Crystal record: Sn4Se7Te (P3m1)

Sn4Se7Te was derived from W4Se7Te (P3m1; itself made from WSe2 by substitution) by replacing W by Sn.

How was it computed?
The geometry is from PBE+D3(BJ) (420 eV cutoff) under symmetry constraints.

Computing times, on virtual CPUs of a shared Intel Xeon (Granite Rapids) server
Method | k-points | One run
PBE+D3(BJ) | 11×11×1 | 2.8 min on 1 CPU
One run is the wall time to compute the 12-atom cell from scratch, at fixed geometry with those k-points, plus any analysis of its bands, orbitals and charges, which differs between methods.

The cell's proportions changed by 29% as it relaxed. A machine-learned potential finds that this structure, once disturbed, distorts and gains at least 167 meV per atom. The density of states is a broadened average over interpolated bands, and can be 20% or more from the value at the Fermi level itself.

Where are the atoms?
The crystal is trigonal (P3m1). Its primitive cell in extended XYZ format, in Å:
12
Lattice="-1.9284 -3.3401 0 3.8569 0 0 0 0 23.4179" pbc="T T T"
Se 1.928 -1.113 10.612
Se 0 -2.227 4.695
Se 0 -2.227 1.114
Se 1.928 -1.113 22.154
Se 0 -2.227 16.492
Se 1.928 -1.113 18.681
Se 0 -2.227 13.02
Te 1.928 -1.113 6.818
Sn 0 -2.227 8.962
Sn 1.928 -1.113 2.783
Sn 0 -2.227 20.438
Sn 1.928 -1.113 14.736

What does the calculation predict?
Formation energy (eV/atom): PBE+D3(BJ) gives −0.169
Volume per atom (Å³): PBE+D3(BJ) gives 25.14
Density of states within 0.4 eV of E_F (states/eV per atom): PBE+D3(BJ) gives 0.43

It has no band gap in PBE+D3(BJ), and the states at the Fermi level are mainly Se p.